Relaxed structures: Na3ZrF8

In Na3ZrF8, every Zr atom was replaced by Ti or Hf. Each began in the structure of Na3ZrF8, and the atoms and the lattice relaxed within its symmetry.

Na3TiF8 (Cmcm), relaxed in PBE (GPAW):
{"group": "Cmcm", "cell": {"a": 7.318, "b": 14.129, "c": 6.967}, "sites": [["F", "8f", 0, 0.0571, 0.0885], ["F", "8f", 0, 0.3586, 0.5237], ["F", "8g", 0.1854, 0.4486, 0.25], ["F", "8g", 0.1859, 0.2631, 0.25], ["Na", "4c", 0, 0.0904, 0.75], ["Na", "8g", 0.2279, 0.3908, 0.75], ["Ti", "4c", 0, 0.3543, 0.25]]}

Na3TiF8 (Cmcm), held on the lattice of Na3ZrF8, relaxed in PBE (GPAW):
{"group": "Cmcm", "cell": {"a": 7.54, "b": 14.454, "c": 7.116}, "sites": [["F", "8f", 0, 0.0543, 0.0936], ["F", "8f", 0, 0.3605, 0.5193], ["F", "8g", 0.1776, 0.2636, 0.25], ["F", "8g", 0.1826, 0.4466, 0.25], ["Na", "4c", 0, 0.0858, 0.75], ["Na", "8g", 0.227, 0.3905, 0.75], ["Ti", "4c", 0, 0.3549, 0.25]]}
